Relaxed structures: Al4C3

In Al4C3, every Al atom was replaced by Ga or In. Each began in the structure of Al4C3, and the atoms and the lattice relaxed within its symmetry.

Al4C3 (R-3m), relaxed in BLYP (VASP):
{"group": "R-3m", "cell": {"a": 3.373, "c": 25.33}, "sites": [["Al", "6c", 0, 0, 0.1299], ["Al", "6c", 0, 0, 0.2935], ["C", "3a", 0, 0, 0], ["C", "6c", 0, 0, 0.217]]}

Al4C3 (R-3m), relaxed in r2SCAN-L (VASP):
{"group": "R-3m", "cell": {"a": 3.329, "c": 24.904}, "sites": [["Al", "6c", 0, 0, 0.1301], ["Al", "6c", 0, 0, 0.2936], ["C", "3a", 0, 0, 0], ["C", "6c", 0, 0, 0.2168]]}

Al4C3 (R-3m), relaxed in r2SCAN0 (our DFT code):
{"group": "R-3m", "cell": {"a": 3.323, "c": 24.842}, "sites": [["Al", "6c", 0, 0, 0.1302], ["Al", "6c", 0, 0, 0.2935], ["C", "3a", 0, 0, 0], ["C", "6c", 0, 0, 0.2168]]}

Ga4C3 (R-3m), relaxed in r2SCAN-L (VASP):
{"group": "R-3m", "cell": {"a": 3.38, "c": 26.444}, "sites": [["C", "3a", 0, 0, 0], ["C", "6c", 0, 0, 0.2192], ["Ga", "6c", 0, 0, 0.1263], ["Ga", "6c", 0, 0, 0.2944]]}

Ga4C3 (R-3m), relaxed in r2SCAN+D3(BJ)-ATM (our DFT code):
{"group": "R-3m", "cell": {"a": 3.364, "c": 26.199}, "sites": [["C", "3a", 0, 0, 0], ["C", "6c", 0, 0, 0.2191], ["Ga", "6c", 0, 0, 0.1268], ["Ga", "6c", 0, 0, 0.2945]]}

Ga4C3 (R-3m), relaxed in r2SCAN0 (our DFT code):
{"group": "R-3m", "cell": {"a": 3.356, "c": 26.094}, "sites": [["C", "3a", 0, 0, 0], ["C", "6c", 0, 0, 0.2191], ["Ga", "6c", 0, 0, 0.127], ["Ga", "6c", 0, 0, 0.2945]]}

In4C3 (R-3m), relaxed in BLYP (VASP):
{"group": "R-3m", "cell": {"a": 3.823, "c": 30.87}, "sites": [["C", "3a", 0, 0, 0], ["C", "6c", 0, 0, 0.2202], ["In", "6c", 0, 0, 0.1243], ["In", "6c", 0, 0, 0.2945]]}

In4C3 (R-3m), relaxed in r2SCAN-L (VASP):
{"group": "R-3m", "cell": {"a": 3.758, "c": 29.51}, "sites": [["C", "3a", 0, 0, 0], ["C", "6c", 0, 0, 0.2185], ["In", "6c", 0, 0, 0.1263], ["In", "6c", 0, 0, 0.294]]}

In4C3 (R-3m), relaxed in r2SCAN+D3(BJ)-ATM (our DFT code):
{"group": "R-3m", "cell": {"a": 3.736, "c": 29.184}, "sites": [["C", "3a", 0, 0, 0], ["C", "6c", 0, 0, 0.2184], ["In", "6c", 0, 0, 0.1266], ["In", "6c", 0, 0, 0.294]]}

In4C3 (R-3m), relaxed in HSE06 (our DFT code):
{"group": "R-3m", "cell": {"a": 3.733, "c": 29.236}, "sites": [["C", "3a", 0, 0, 0], ["C", "6c", 0, 0, 0.2187], ["In", "6c", 0, 0, 0.1264], ["In", "6c", 0, 0, 0.294]]}

In4C3 (R-3m), relaxed in LDA (CP2K):
{"group": "R-3m", "cell": {"a": 3.7, "c": 29.027}, "sites": [["C", "3a", 0, 0, 0], ["C", "6c", 0, 0, 0.2185], ["In", "6c", 0, 0, 0.1266], ["In", "6c", 0, 0, 0.2941]]}

Ga4C3 (R-3m), held on the lattice of Al4C3, relaxed in r2SCAN-L (VASP):
{"group": "R-3m", "cell": {"a": 3.329, "c": 24.904}, "sites": [["C", "3a", 0, 0, 0], ["C", "6c", 0, 0, 0.218], ["Ga", "6c", 0, 0, 0.1278], ["Ga", "6c", 0, 0, 0.2947]]}

Ga4C3 (R-3m), held on the lattice of Al4C3, relaxed in r2SCAN+D3(BJ)-ATM (our DFT code):
{"group": "R-3m", "cell": {"a": 3.328, "c": 24.877}, "sites": [["C", "3a", 0, 0, 0], ["C", "6c", 0, 0, 0.218], ["Ga", "6c", 0, 0, 0.1278], ["Ga", "6c", 0, 0, 0.2947]]}

Ga4C3 (R-3m), held on the lattice of Al4C3, relaxed in HSE06 (our DFT code):
{"group": "R-3m", "cell": {"a": 3.332, "c": 24.932}, "sites": [["C", "3a", 0, 0, 0], ["C", "6c", 0, 0, 0.218], ["Ga", "6c", 0, 0, 0.1279], ["Ga", "6c", 0, 0, 0.2946]]}
